Crystal record: BaPbMo2O8 (I-4)

This crystal was derived from BaMoO4 (I41/a) by replacing 50% of the Ba by Pb in an ordered pattern.

Structure relaxed by PBEsol in the program VASP. Also run on that structure: the hybrid HSE06@PBE (GPAW). Relaxed separately: the machine-learned potential PET-OMAD-S.

Computing times, on virtual CPUs of a shared Intel Xeon server
Method | k-points | One run
PBEsol (VASP) | 5×5×5 | not given
revTPSS (VASP) | 5×5×5 | not given
HSE06@PBE (GPAW) | 3×3×3 | 4.2 min on 4 CPUs
PET-OMAD-S | n/a | under 1 s on 1 CPU
One run is the wall time to compute the 12-atom cell from scratch, at fixed geometry with those k-points, plus any analysis of its bands, orbitals and charges, which differs between methods.

Spin-orbit coupling is left out of the properties listed below, though the crystal holds Pb. The thermal expansion is from quasi-harmonic theory to first order, for the perfect crystal. Against 85 measured crystals, PBEsol's mean coefficient was typically 8% off in insulators and 12% in metals, mostly too low, and one time in ten a quarter off or more. The phonons were computed in supercells, with k-meshes of their own. The learned potential's expansion is only a rough guide: typically 10% off PBEsol's, and at times a third or more.

data_BaPbMo2O8
_symmetry_space_group_name_H-M 'I-4'
_symmetry_Int_Tables_number 82
_cell_length_a 5.509
_cell_length_b 5.509
_cell_length_c 12.26
_cell_angle_alpha 90
_cell_angle_beta 90
_cell_angle_gamma 90
loop_
_atom_site_label
_atom_site_fract_x
_atom_site_fract_y
_atom_site_fract_z
O1 0.3739 0.2356 0.1686
O2 0.1412 0.7702 0.0795
Mo1 0 0 0
Mo2 0.5 0 0.25
Pb1 0 0 0.5
Ba1 0 0.5 0.25

At 0 K, PBEsol finds no imaginary vibration at the zone centre. Its PBEsol energy of mixing from BaMoO4 and PbMoO4 in the I41/a structure is +5 meV/atom.

Band gap (eV): PBEsol gives 3.12, HSE06@PBE gives 4.49
Formation energy (eV/atom): PBEsol gives −2.257
Volume per atom (Å³): PBEsol gives 15.50, PET-OMAD-S gives 15.58
Mean linear thermal expansion coefficient at 300 K (10⁻⁶/K): PBEsol gives 16.2, PET-OMAD-S gives 16.8

In PBEsol the gap is indirect; the valence edge is mainly O p and Pb s.